Relaxed structures: KYS2

In KYS2, every K atom was replaced by Rb or Tl. Each began in the structure of KYS2, and the atoms and the lattice relaxed within its symmetry.

KYS2 (R-3m), relaxed in WC (SIESTA):
{"group": "R-3m", "cell": {"a": 3.995, "c": 21.743}, "sites": [["K", "3b", 0, 0, 0.5], ["S", "6c", 0, 0, 0.2655], ["Y", "3a", 0, 0, 0]]}

TlYS2 (R-3m), relaxed in WC (SIESTA):
{"group": "R-3m", "cell": {"a": 3.965, "c": 22.095}, "sites": [["S", "6c", 0, 0, 0.2661], ["Tl", "3b", 0, 0, 0.5], ["Y", "3a", 0, 0, 0]]}

TlYS2 (R-3m), held on the lattice of KYS2, relaxed in PBEsol (VASP):
{"group": "R-3m", "cell": {"a": 3.995, "c": 21.757}, "sites": [["S", "6c", 0, 0, 0.2661], ["Tl", "3b", 0, 0, 0.5], ["Y", "3a", 0, 0, 0]]}

TlYS2 (R-3m), held on the lattice of KYS2, relaxed in LDA (Quantum ESPRESSO):
{"group": "R-3m", "cell": {"a": 3.952, "c": 21.353}, "sites": [["S", "6c", 0, 0, 0.2652], ["Tl", "3b", 0, 0, 0.5], ["Y", "3a", 0, 0, 0]]}
